Relaxed structures: SnPt4S10

In SnPt4S10 at 3 GPa, every S atom was replaced by Se or Te. Each began in the structure of SnPt4S10, and the atoms and the lattice relaxed at 3 GPa within its symmetry.

SnPt4Se10 (C2/m), at 3 GPa, relaxed in r2SCAN+D3(BJ) (VASP):
{"group": "C2/m", "cell": {"a": 21.429, "b": 3.742, "c": 8.236, "beta": 110.76}, "sites": [["Pt", "4i", 0.1014, 0, 0.9031], ["Pt", "4i", 0.1982, 0.5, 0.3019], ["Se", "4i", 0.0177, 0.5, 0.8331], ["Se", "4i", 0.0957, 0, 0.5915], ["Se", "4i", 0.1144, 0, 0.2187], ["Se", "4i", 0.1846, 0.5, 0.9872], ["Se", "4i", 0.2186, 0.5, 0.6206], ["Sn", "2d", 0, 0.5, 0.5]]}

SnPt4Se10 (C2/m), at 3 GPa, relaxed in rev-vdW-DF2 (VASP):
{"group": "C2/m", "cell": {"a": 20.904, "b": 3.79, "c": 8.219, "beta": 108.93}, "sites": [["Pt", "4i", 0.1015, 0, 0.9033], ["Pt", "4i", 0.1981, 0.5, 0.3016], ["Se", "4i", 0.0162, 0.5, 0.8353], ["Se", "4i", 0.0981, 0, 0.5912], ["Se", "4i", 0.1127, 0, 0.2202], ["Se", "4i", 0.1864, 0.5, 0.9857], ["Se", "4i", 0.2173, 0.5, 0.6215], ["Sn", "2d", 0, 0.5, 0.5]]}

SnPt4Te10 (C2/m), at 3 GPa, relaxed in r2SCAN+D3(BJ) (VASP):
{"group": "C2/m", "cell": {"a": 22.194, "b": 4.038, "c": 8.754, "beta": 108.54}, "sites": [["Pt", "4i", 0.1008, 0, 0.9059], ["Pt", "4i", 0.1975, 0.5, 0.3025], ["Sn", "2d", 0, 0.5, 0.5], ["Te", "4i", 0.0154, 0.5, 0.8365], ["Te", "4i", 0.0995, 0, 0.594], ["Te", "4i", 0.1128, 0, 0.2229], ["Te", "4i", 0.1851, 0.5, 0.9881], ["Te", "4i", 0.2179, 0.5, 0.6211]]}

SnPt4Te10 (C2/m), at 3 GPa, relaxed in rev-vdW-DF2 (VASP):
{"group": "C2/m", "cell": {"a": 22.166, "b": 4.068, "c": 8.793, "beta": 108.02}, "sites": [["Pt", "4i", 0.1012, 0, 0.9058], ["Pt", "4i", 0.1974, 0.5, 0.3021], ["Sn", "2d", 0, 0.5, 0.5], ["Te", "4i", 0.0154, 0.5, 0.8382], ["Te", "4i", 0.1007, 0, 0.5951], ["Te", "4i", 0.1122, 0, 0.2228], ["Te", "4i", 0.1861, 0.5, 0.9877], ["Te", "4i", 0.2176, 0.5, 0.6216]]}
